Relaxed structures: Ca4YSe5

Films of Ca4YSe5 were cut with (001), (100) or (110) faces. Each has the bulk's composition, and bare surfaces. Indices refer to the conventional cell of the ordered crystal (I4/mmm). On the cubic axes of the simpler crystal in which Ca and Y aren't told apart, (001) is of the type {100}, (100) is of the type {110} and (110) is of the type {100}. The in-plane lattice was held at the bulk's, and all atoms relaxed.

The (001) surface of Ca4YSe5 (I4/mmm), 14.6 Å film, relaxed in r2SCAN:
10
Lattice="4.1555 0 0 0 4.1555 0 0 0 24.6455" pbc="T T F"
Se 0 0 6.377
Ca 2.078 2.078 6.521
Ca 0 0 9.366
Se 2.078 2.078 9.43
Se 0 0 12.323
Y 2.078 2.078 12.323
Se 2.078 2.078 15.215
Ca 0 0 15.28
Ca 2.078 2.078 18.124
Se 0 0 18.268

The (001) surface of Ca4YSe5 (I4/mmm), 14.6 Å film, relaxed in PBEsol:
10
Lattice="4.1074 0 0 0 4.1074 0 0 0 24.6455" pbc="T T F"
Se 0 0 6.445
Ca 2.054 2.054 6.591
Ca 0 0 9.402
Se 2.054 2.054 9.466
Se 0 0 12.323
Y 2.054 2.054 12.323
Ca 0 0 15.244
Se 2.054 2.054 15.179
Ca 2.054 2.054 18.054
Se 0 0 18.201

The (100) surface of Ca4YSe5 (I4/mmm), 8.2 Å film, relaxed in r2SCAN:
40
Lattice="4.1555 0 0 0 29.5045 0 0 0 19.1611" pbc="T T F"
Se 2.078 0 6.365
Se 2.078 5.935 6.36
Se 2.078 11.903 6.44
Se 2.078 17.601 6.44
Se 2.078 23.569 6.36
Ca 2.078 2.985 6.605
Ca 2.078 26.52 6.605
Ca 2.078 8.894 6.682
Ca 2.078 20.611 6.682
Y 2.078 14.752 6.877
Y 0 0 8.399
Ca 0 5.91 8.352
Ca 0 11.83 8.446
Ca 0 17.675 8.446
Ca 0 23.595 8.352
Se 0 2.928 8.498
Se 0 26.577 8.498
Se 0 8.873 8.577
Se 0 20.631 8.577
Se 0 14.752 8.755
Se 2.078 0 10.406
Se 2.078 5.879 10.584
Se 2.078 23.625 10.584
Ca 2.078 2.923 10.715
Se 2.078 11.824 10.663
Se 2.078 17.68 10.663
Ca 2.078 26.582 10.715
Ca 2.078 8.842 10.809
Y 2.078 14.752 10.762
Ca 2.078 20.662 10.809
Y 0 0 12.284
Ca 0 5.859 12.479
Ca 0 23.646 12.479
Ca 0 11.768 12.556
Ca 0 17.737 12.556
Se 0 2.849 12.721
Se 0 26.656 12.721
Se 0 8.817 12.801
Se 0 14.752 12.797
Se 0 20.688 12.801

The (100) surface of Ca4YSe5 (I4/mmm), 8.2 Å film, relaxed in PBEsol:
40
Lattice="4.1074 0 0 0 29.1524 0 0 0 19.1611" pbc="T T F"
Se 2.054 0 6.359
Se 2.054 5.874 6.378
Se 2.054 23.279 6.378
Se 2.054 11.784 6.473
Se 2.054 17.369 6.473
Ca 2.054 2.949 6.621
Ca 2.054 26.203 6.621
Ca 2.054 8.792 6.714
Ca 2.054 20.36 6.714
Y 2.054 14.576 6.95
Y 0 0 8.379
Ca 0 5.838 8.363
Ca 0 23.314 8.363
Se 0 2.894 8.502
Ca 0 11.694 8.485
Ca 0 17.459 8.485
Se 0 26.258 8.502
Se 0 8.77 8.599
Se 0 20.383 8.599
Se 0 14.576 8.8
Se 2.054 0 10.361
Se 2.054 5.806 10.562
Se 2.054 23.346 10.562
Ca 2.054 2.882 10.676
Se 2.054 11.682 10.659
Se 2.054 17.47 10.659
Ca 2.054 26.27 10.676
Ca 2.054 8.738 10.798
Y 2.054 14.576 10.782
Ca 2.054 20.414 10.798
Y 0 0 12.211
Ca 0 5.784 12.447
Ca 0 23.369 12.447
Ca 0 11.627 12.541
Ca 0 17.525 12.541
Se 0 2.793 12.688
Se 0 26.36 12.688
Se 0 8.702 12.783
Se 0 14.576 12.802
Se 0 20.45 12.783

The (110) surface of Ca4YSe5 (I4/mmm), 11.6 Å film, relaxed in r2SCAN:
40
Lattice="5.8768 0 0 -2.9384 14.7522 0 0 0 21.7131" pbc="T T F"
Se 0 5.89 6.344
Se 2.938 8.862 6.344
Se 0 0 6.432
Se 2.938 2.868 6.356
Se 0 11.884 6.356
Ca 0 2.944 6.536
Ca 2.938 5.894 6.511
Ca 0 8.858 6.511
Ca 2.938 11.808 6.536
Y 2.938 0 6.726
Ca 0 5.89 9.349
Ca 2.938 8.862 9.349
Y 0 0 9.412
Se 0 2.922 9.4
Ca 2.938 2.938 9.37
Se 2.938 5.896 9.39
Se 0 8.856 9.39
Ca 0 11.814 9.37
Se 2.938 11.83 9.4
Se 2.938 0 9.45
Se 0 0 12.263
Y 2.938 0 12.301
Ca 0 2.938 12.343
Se 2.938 2.922 12.313
Se 0 5.896 12.323
Se 2.938 8.856 12.323
Se 0 11.83 12.313
Ca 2.938 11.814 12.343
Ca 2.938 5.89 12.364
Ca 0 8.862 12.364
Y 0 0 14.987
Ca 2.938 2.944 15.177
Ca 0 5.894 15.202
Ca 2.938 8.858 15.202
Ca 0 11.808 15.177
Se 2.938 0 15.282
Se 0 2.868 15.357
Se 2.938 5.89 15.369
Se 0 8.862 15.369
Se 2.938 11.884 15.357

The (110) surface of Ca4YSe5 (I4/mmm), 11.6 Å film, relaxed in PBEsol:
40
Lattice="5.8087 0 0 -2.9044 14.5762 0 0 0 21.7131" pbc="T T F"
Se 2.904 2.834 6.4
Se 0 5.82 6.391
Se 2.904 8.756 6.391
Se 0 11.742 6.4
Se 0 0 6.48
Ca 0 2.909 6.588
Ca 2.904 5.822 6.561
Ca 0 8.754 6.561
Ca 2.904 11.667 6.588
Y 2.904 0 6.77
Y 0 0 9.421
Se 0 2.886 9.421
Ca 2.904 2.902 9.383
Ca 0 5.819 9.365
Se 2.904 5.825 9.41
Se 0 8.751 9.41
Ca 2.904 8.757 9.365
Ca 0 11.674 9.383
Se 2.904 11.691 9.421
Se 2.904 0 9.472
Se 0 0 12.242
Y 2.904 0 12.292
Ca 0 2.902 12.33
Se 2.904 2.886 12.293
Se 0 5.825 12.303
Ca 2.904 5.819 12.348
Ca 0 8.757 12.348
Se 2.904 8.751 12.303
Se 0 11.691 12.293
Ca 2.904 11.674 12.33
Y 0 0 14.943
Ca 2.904 2.909 15.125
Ca 0 11.667 15.125
Se 2.904 0 15.233
Ca 0 5.822 15.152
Ca 2.904 8.754 15.152
Se 0 2.834 15.313
Se 2.904 5.82 15.322
Se 0 8.756 15.322
Se 2.904 11.742 15.313
